Relaxed structures: CdAl2SnO6

In CdAl2SnO6, one Cd atom in 4 was replaced by Ag, In or Bi. All runs used one cell of 40 atoms, in which the atoms and the lattice relaxed.

CdAl2SnO6 (P-3m1), relaxed in r2SCAN (VASP):
{"group": "P-3m1", "cell": {"a": 3.152, "c": 13.696}, "sites": [["Al", "2d", "1/3", "2/3", 0.2769], ["Cd", "1b", 0, 0, 0.5], ["O", "2c", 0, 0, 0.2408], ["O", "2d", "1/3", "2/3", 0.0736], ["O", "2d", "1/3", "2/3", 0.4008], ["Sn", "1a", 0, 0, 0]]}

CdAl2SnO6 (P-3m1), relaxed in PBEsol (VASP):
{"group": "P-3m1", "cell": {"a": 3.176, "c": 13.26}, "sites": [["Al", "2d", "1/3", "2/3", 0.7292], ["Cd", "1b", 0, 0, 0.5], ["O", "2c", 0, 0, 0.2349], ["O", "2d", "1/3", "2/3", 0.6003], ["O", "2d", "1/3", "2/3", 0.9241], ["Sn", "1a", 0, 0, 0]]}

Ag substituting for Cd in CdAl2SnO6 (P-3m1), 1 in 4, spin-polarized, relaxed in r2SCAN (VASP):
{"group": "P-3m1", "cell": {"a": 6.306, "c": 13.611}, "sites": [["Ag", "1b", 0, 0, 0.5], ["Al", "2d", "1/3", "2/3", 0.7235], ["Al", "6i", 0.1662, 0.3324, 0.2756], ["Cd", "3f", 0, 0.5, 0.5], ["O", "2c", 0, 0, 0.2405], ["O", "2d", "1/3", "2/3", 0.5988], ["O", "2d", "1/3", "2/3", 0.9253], ["O", "6i", 0.0005, 0.5003, 0.2415], ["O", "6i", 0.1646, 0.3291, 0.4012], ["O", "6i", "1/6", 0.3333, 0.0747], ["Sn", "1a", 0, 0, 0], ["Sn", "3e", 0, 0.5, 0]]}

Ag substituting for Cd in CdAl2SnO6 (P-3m1), 1 in 4, spin-polarized, relaxed in PBEsol (VASP) (doubtful):
{"group": "P-3m1", "cell": {"a": 6.427, "c": 12.683}, "sites": [["Ag", "1b", 0, 0, 0.5], ["Al", "2d", "1/3", "2/3", 0.7356], ["Al", "6i", 0.1655, 0.331, 0.2629], ["Cd", "3f", 0, 0.5, 0.5], ["O", "2c", 0, 0, 0.2303], ["O", "2d", "1/3", "2/3", 0.6002], ["O", "2d", "1/3", "2/3", 0.9198], ["O", "6i", 0.002, 0.501, 0.234], ["O", "6i", 0.1604, 0.3208, 0.4], ["O", "6i", 0.1669, 0.3339, 0.0793], ["Sn", "1a", 0, 0, 0], ["Sn", "3e", 0, 0.5, 0]]}

In substituting for Cd in CdAl2SnO6 (P-3m1), 1 in 4, relaxed in r2SCAN (VASP):
{"group": "P-3m1", "cell": {"a": 6.44, "c": 12.613}, "sites": [["Al", "2d", "1/3", "2/3", 0.7369], ["Al", "6i", 0.1657, 0.3315, 0.2629], ["Cd", "3f", 0, 0.5, 0.5], ["In", "1b", 0, 0, 0.5], ["O", "2c", 0, 0, 0.2313], ["O", "2d", "1/3", "2/3", 0.6009], ["O", "2d", "1/3", "2/3", 0.9186], ["O", "6i", 0.003, 0.5015, 0.2361], ["O", "6i", 0.1578, 0.3156, 0.4001], ["O", "6i", 0.1674, 0.3347, 0.0793], ["Sn", "1a", 0, 0, 0], ["Sn", "3e", 0, 0.5, 0]]}

In substituting for Cd in CdAl2SnO6 (P-3m1), 1 in 4, relaxed in PBEsol (VASP):
{"group": "P-3m1", "cell": {"a": 6.489, "c": 12.376}, "sites": [["Al", "2d", "1/3", "2/3", 0.74], ["Al", "6i", 0.1658, 0.3316, 0.2593], ["Cd", "3f", 0, 0.5, 0.5], ["In", "1b", 0, 0, 0.5], ["O", "2c", 0, 0, 0.2275], ["O", "2d", "1/3", "2/3", 0.6006], ["O", "2d", "1/3", "2/3", 0.9178], ["O", "6i", 0.0029, 0.5015, 0.2328], ["O", "6i", 0.1579, 0.3158, 0.3998], ["O", "6i", 0.1675, 0.3349, 0.08], ["Sn", "1a", 0, 0, 0], ["Sn", "3e", 0, 0.5, 0]]}

Bi substituting for Cd in CdAl2SnO6 (P-3m1), 1 in 4, relaxed in r2SCAN (VASP):
{"group": "P-3m1", "cell": {"a": 6.507, "c": 12.487}, "sites": [["Al", "2d", "1/3", "2/3", 0.7402], ["Al", "6i", 0.1672, 0.3343, 0.2537], ["Bi", "1b", 0, 0, 0.5], ["Cd", "3f", 0, 0.5, 0.5], ["O", "2c", 0, 0, 0.2293], ["O", "2d", "1/3", "2/3", 0.6024], ["O", "2d", "1/3", "2/3", 0.9237], ["O", "6i", 0.0022, 0.5011, 0.772], ["O", "6i", 0.1661, 0.3321, 0.0794], ["O", "6i", 0.1686, 0.3372, 0.3925], ["Sn", "1a", 0, 0, 0], ["Sn", "3e", 0, 0.5, 0]]}

Bi substituting for Cd in CdAl2SnO6 (P-3m1), 1 in 4, relaxed in PBEsol (VASP):
{"group": "P-3m1", "cell": {"a": 6.549, "c": 12.32}, "sites": [["Al", "2d", "1/3", "2/3", 0.7427], ["Al", "6i", 0.1672, 0.3345, 0.2518], ["Bi", "1b", 0, 0, 0.5], ["Cd", "3f", 0, 0.5, 0.5], ["O", "2c", 0, 0, 0.2274], ["O", "2d", "1/3", "2/3", 0.6022], ["O", "2d", "1/3", "2/3", 0.9226], ["O", "6i", 0.0018, 0.5009, 0.7742], ["O", "6i", 0.1662, 0.3323, 0.0797], ["O", "6i", 0.1687, 0.3374, 0.3932], ["Sn", "1a", 0, 0, 0], ["Sn", "3e", 0, 0.5, 0]]}
